ZrSnSe2Te2 (P-3m1)

This crystal was built from HfPtSe2Te2 (P-3m1; itself made from PtSe2 by substitution) by replacing Hf by Zr, then replacing Pt by Sn.

How was it computed?
VASP relaxed the cell in r2SCAN+rVV10, with PBE PAW potentials (Se, Zr_sv, Sn_d, Te), a 450 eV cutoff, Gaussian smearing of 0.1 eV. A copy was also relaxed with rev-vdW-DF2 (VASP).

Computing times, on virtual CPUs of a shared Intel Xeon server
Method | k-points | One run
r2SCAN+rVV10 (VASP) | 10×10×3 | 4.7 min on 1 CPU
rev-vdW-DF2 (VASP) | 10×10×3 | 1.8 min on 1 CPU
v2-sregTM (VASP) | 10×10×3 | 2.4 min on 1 CPU
HSE06 (VASP) | 10×10×4 | 14 min on 16 CPUs
One run is the wall time to compute the 6-atom cell from scratch, at fixed geometry with those k-points, plus any analysis of its bands, orbitals and charges, which differs between methods. HSE06 (VASP) takes its exact exchange from every second k-point along each axis.

The density of states is a broadened average over interpolated bands, and can be 20% or more from the value at the Fermi level itself.

Where are the atoms?
data_ZrSnSe2Te2
_symmetry_space_group_name_H-M 'P-3m1'
_symmetry_Int_Tables_number 164
_cell_length_a 3.901
_cell_length_b 3.901
_cell_length_c 12.973
_cell_angle_alpha 90
_cell_angle_beta 90
_cell_angle_gamma 120
loop_
_atom_site_label
_atom_site_fract_x
_atom_site_fract_y
_atom_site_fract_z
Se1 0.6667 0.3333 0.3798
Te1 0.3333 0.6667 0.1401
Zr1 0 0 0
Sn1 0 0 0.5

What does the calculation predict?
Property | Method and value
Formation energy (eV/atom) | r2SCAN+rVV10 gives −0.743, rev-vdW-DF2 gives −0.621
Volume per atom (Å³) | r2SCAN+rVV10 gives 28.50, rev-vdW-DF2 gives 27.95
Density of states at E_F (states/eV per atom) | r2SCAN+rVV10 gives 0.16, rev-vdW-DF2 gives 0.21

It has no band gap in r2SCAN+rVV10, and the states at the Fermi level are mainly Zr d and Te p. It has none in HSE06 either.